Computed properties of In3Al3N5As (Cm)

In3Al3N5As was built from In3Ga3N5As (Cm; itself made from InN by substitution) by replacing Ga by Al.

VASP relaxed the cell in r2SCAN, with PBE PAW potentials (N, Al, As, In_d), a 520 eV cutoff, Gaussian smearing of 0.1 eV. A copy was also relaxed with PBEsol (VASP) and the machine-learned potential PET-OMat-S.

Computing times, on virtual CPUs of a shared Intel Xeon server
Method | k-points | One run
r2SCAN (VASP) | 10×10×4 | 3.3 min on 8 CPUs
PBEsol (VASP) | 10×10×4 | 2.8 min on 4 CPUs
mBEEF (VASP) | 10×10×4 | 4.4 min on 6 CPUs
PET-OMat-S | n/a | under 1 s on 1 CPU
One run is the wall time to compute the 12-atom cell from scratch, at fixed geometry with those k-points, plus any analysis of its bands, orbitals and charges, which differs between methods.

The density of states is a broadened average over interpolated bands, and can be 20% or more from the value at the Fermi level itself. The k-mesh alone can make changes of about 3% in the density of states, so its trend here is hardly resolved.

Method | Formation energy (eV/atom) | Volume per atom (Å³) | Bulk modulus (GPa) | Density of states within 0.4 eV of E_F (states/eV per atom)
r2SCAN | −0.493 | 14.57 | n/a | 0.07
PBEsol | −0.394 | 14.48 | n/a | 0.09
PET-OMat-S | −0.346 | 14.87 | 110 | n/a

It has no band gap in r2SCAN.

At 0 K, PET-OMat-S finds no imaginary vibration in a supercell of 24 atoms.

The crystal is monoclinic, Cm (No. 8), with a = 13.023 Å, b = 3.384 Å, c = 8.331 Å, β = 107.8°. Its sites are N 2a (0.2739, 0, 0.397), 2a (0.9643, 0, 0.369), 2a (0.9395, 0, 0.717), 2a (0.6451, 0, 0.681), 2a (0.3153, 0, 0.008); Al 2a (0.3792, 0, 0.282), 2a (0.0512, 0, 0.617), 2a (0.7408, 0, 0.920); As 2a (0.6151, 0, 0.070); In 2a (0.1008, 0, 0.277), 2a (0.7798, 0, 0.551), 2a (0.4351, 0, 0.871).